Monoclinic Na6Cr2O7 from first principles

The starting structure is that of K6Ti2O7 (Pc), with Ti replaced by Cr, and K replaced by Na.

VASP relaxed the atoms and the lattice in PBE+U, with PBE PAW potentials (O, Na_pv, Cr_pv), a 520 eV cutoff, Gaussian smearing of 0.05 eV, U = 3.7 eV on Cr d and 5×3×3 k-points along the computed cell's own vectors. r2SCAN was run once at that geometry, with no U, from the same starting spins. Its potential for Cr has the 3p shell in the core. The spins are collinear and spin–orbit coupling is left out, so no moment has an orbital part. An atom's moment is the part within a sphere round it, so the atoms' moments needn't add up to the cell's. In a test, such moments on V to Ni lay typically 0.2 to 0.4 μB from measured ordered moments. In a test, a search of spin orders like the one below ended with antiparallel spins for three in four known antiferromagnets, and with parallel ones for seven in eight ferromagnets.

Computing times, on virtual CPUs of a shared server
Method | k-points | Work | Runs | Total CPU time
PBE+U (VASP) | 5×3×3 | 1 cell of 30 atoms, relaxed | 5 | 3.2 h
r2SCAN (VASP) | 5×3×3 | 1 cell of 30 atoms, fixed geometry | 1 | 89 min
A total includes any relaxation, mostly from another method's geometry, and further runs for band edges, spin states, other properties or references, whose cells and meshes can differ.

The atoms moved far, or the cell changed much in shape, as it relaxed. So its bonds may not be those of the starting structure. The PBE+U formation energy is against the pure elements, each relaxed by the same method but with no U on Cr. It includes the fitted corrections of Wang et al. (2021) that the Materials Project uses: −0.687 eV for each O and −1.999 eV for each Cr. In a test on known compounds, such values lay typically 0.05 eV per atom from measured enthalpies, and over 0.18 in one case of ten. It doesn't show whether the crystal is stable against other compounds.

The crystal is monoclinic, Pc (No. 7), with a = 6.077 Å, b = 8.231 Å, c = 10.593 Å, β = 123.3°. These and the sites are of the conventional cell, and the computed one has 30 atoms.

Element | Site | Position | Spin moment in PBE+U (μB) | Spin moment in r2SCAN (μB)
O | 2a | 0.2764, 0.0764, 0.9769 | −0.01 | 0.01
O | 2a | 0.7017, 0.3929, 0.2223 | 0.00 | 0.03
O | 2a | 0.5518, 0.6941, 0.0589 | −0.02 | 0.01
O | 2a | 0.0812, 0.1447, 0.1753 | −0.01 | 0.02
O | 2a | 0.7451, 0.0151, 0.3773 | 0.00 | 0.02
O | 2a | 0.9163, 0.6633, 0.4088 | −0.03 | −0.01
O | 2a | 0.3354, 0.6168, 0.2433 | −0.02 | 0.01
Na | 2a | 0.3278, 0.0962, 0.7765 | 0.00 | 0.00
Na | 2a | 0.0813, 0.2107, 0.3896 | 0.00 | 0.00
Na | 2a | 0.3511, 0.6304, 0.4652 | 0.00 | 0.00
Na | 2a | 0.9530, 0.4619, 0.1180 | 0.00 | 0.00
Na | 2a | 0.5170, 0.2545, 0.3300 | 0.00 | 0.00
Na | 2a | 0.6919, 0.0200, 0.6271 | 0.00 | 0.00
Cr | 2a | 0.0037, 0.1266, 0.9868 | 1.97 | 1.84
Cr | 2a | 0.6118, 0.5995, 0.2268 | 2.00 | 1.88

Property | Method and value
Net spin moment of the 30-atom cell | PBE+U gives 8.00 μB, r2SCAN gives 8.00 μB
Formation energy | PBE+U gives −1.921 eV/atom
Volume | PBE+U gives 14.76 Å³ per atom

In PBE+U the state given has parallel spins, and a gap at the computed k-points. Its spins started with sizes of 4 μB on Cr. The crystal was first relaxed from a start with parallel spins, and two other patterns of signs were then tried at that geometry. The first state is the one given. The nearest other had antiparallel spins that cancel, and lay within 1 meV per atom of Cr of it, above or below. So small a difference leaves the true order open. The relaxation kept the symmetry of the atoms and their starting spins. Any distortions of under 0.02 Å were then averaged out.